Tetragonal Y3Zn2In from first principles

This crystal was built from Y3Zn2Ga (P4/mmm) by replacing Ga by In.

We optimised the atoms and lattice with plane-wave r2SCAN in our DFT code, keeping the symmetry. For comparison we relaxed it with the hybrid HSE06 (our DFT code), PBEsol (our DFT code) and the machine-learned potential SevenNet-0.

Computing times, on virtual CPUs of a shared AMD EPYC server
Method | k-points | One run
r2SCAN (our DFT code) | 11×11×4 | 50 s on 1 CPU
r2SCAN (GPAW) | 11×11×4 | not given
PBEsol (our DFT code) | 11×11×4 | 34 s on 1 CPU
r2SCAN+SOC (our DFT code) | 11×11×4 | 86 s on 1 CPU
HSE06 (our DFT code) | 9×9×3 | 94 s on 4 CPUs
SevenNet-0 | n/a | under 1 s on 1 CPU
One run is the wall time to compute the 6-atom cell from scratch, at fixed geometry with those k-points, plus any analysis of its bands, orbitals and charges, which differs between methods.

HSE06 tends to make a metal's bands too wide and its moments too large, so a GGA is often nearer to measurement. The density of states is a broadened average over interpolated bands, and can be 20% or more from the value at the Fermi level itself.

Property | Method and value
Formation energy (eV/atom) | r2SCAN gives −0.488, HSE06 gives −0.481, PBEsol gives −0.433, SevenNet-0 gives −0.433
Volume per atom (Å³) | r2SCAN gives 23.91, HSE06 gives 24.25, PBEsol gives 23.05, SevenNet-0 gives 24.19
Bulk modulus (GPa) | HSE06 gives 61, PBEsol gives 66, SevenNet-0 gives 62
Density of states at E_F (states/eV per atom) | r2SCAN gives 0.72, HSE06 gives 0.57, PBEsol gives 0.88
Shear modulus (GPa) | HSE06 gives 40, PBEsol gives 35, SevenNet-0 gives 17
Debye temperature from elasticity (K) | HSE06 gives 297, PBEsol gives 279, SevenNet-0 gives 198
Highest phonon at Γ (cm⁻¹) | r2SCAN gives 154, PBEsol gives 154, SevenNet-0 gives 126

It has no band gap in r2SCAN, and the states at the Fermi level are mainly Y d. It has none in HSE06 either.

At 0 K, r2SCAN finds no imaginary vibration at the zone centre.

The crystal is tetragonal (P4/mmm). Its primitive cell in JSON:
{"lattice_angstrom": [[3.573, 0.0, 0.0], [0.0, 3.573, 0.0], [0.0, 0.0, 11.238]], "species": ["Zn", "Zn", "In", "Y", "Y", "Y"], "fractional": [[0.5, 0.5, 0.1528], [0.5, 0.5, 0.8472], [0.5, 0.5, 0.5], [0.0, 0.0, 0.0], [0.0, 0.0, 0.315], [0.0, 0.0, 0.685]]}